UCu2 (P63/mmc)

UCu2 was modelled from UNi2 (P63/mmc) by replacing Ni by Cu.

Method
PBEsol: plane-wave DFT, gave the structure
HSE06: hybrid DFT, at the PBEsol geometry

Computing times, on virtual CPUs of a shared AMD EPYC server
Method | k-points | One run
PBEsol | 8×8×4 | 63 s on 4 CPUs
r2SCAN | 8×8×4 | 90 s on 4 CPUs
HSE06 | 8×8×4 | 9.8 min on 16 CPUs
One run is the wall time to compute the 12-atom cell from scratch, at fixed geometry with those k-points, plus any analysis of its bands, orbitals and charges, which differs between methods.

In compounds of U, Np and Pu the orbital moment opposes the spin and is usually the larger, so a spin moment doesn't compare with a measured moment. Several 5f metals to which DFT gives moments, such as δ-Pu and UAl2, really have no magnetic order. Spin-orbit coupling is strong in a 5f shell, and a method leaves it out unless its name or settings say otherwise. Spin-orbit coupling splits 5f bands by about 1 eV, so the gaps, masses and densities of states of a method without it are rough. PBEsol: Without a Hubbard U, the 5f levels lie too near the Fermi level, and PBEsol's volumes for magnetic 5f compounds are typically 4 to 5% below the measured ones. HSE06: A partly filled 5f shell can settle in one of several states, which need not be the lowest, nor the same in every cell. HSE06 tends to make a metal's bands too wide and its moments too large, so a GGA is often nearer to measurement. The density of states is a broadened average over interpolated bands, and can be 20% or more from the value at the Fermi level itself. The spins were started parallel, and another order may lie lower.

Properties
Property | Method and value
Formation energy (eV/atom) | PBEsol gives 0.199
Spin moment per atom (μB) | PBEsol gives 0.73, HSE06 gives 0.85
Volume per atom (Å³) | PBEsol gives 15.15
Density of states within 0.4 eV of E_F (states/eV per atom) | PBEsol gives 1.68, HSE06 gives 0.47

It has no band gap in PBEsol, and the states at the Fermi level are mainly U f. It has none in HSE06 either. r2SCAN in a DFT program disagrees on the formation energy, giving 0.064 eV/atom.

Stability
At 0 K, the machine-learned potential SevenNet-l3i5 finds almost no stiffness against one strain. In PBEsol it is unstable against its elements.

Structure
data_UCu2
_symmetry_space_group_name_H-M 'P63/mmc'
_symmetry_Int_Tables_number 194
_cell_length_a 4.973
_cell_length_b 4.973
_cell_length_c 8.486
_cell_angle_alpha 90
_cell_angle_beta 90
_cell_angle_gamma 120
loop_
_atom_site_label
_atom_site_fract_x
_atom_site_fract_y
_atom_site_fract_z
Cu1 0.3306 0.1653 0.25
Cu2 0 0 0
U1 0.3333 0.6667 0.0447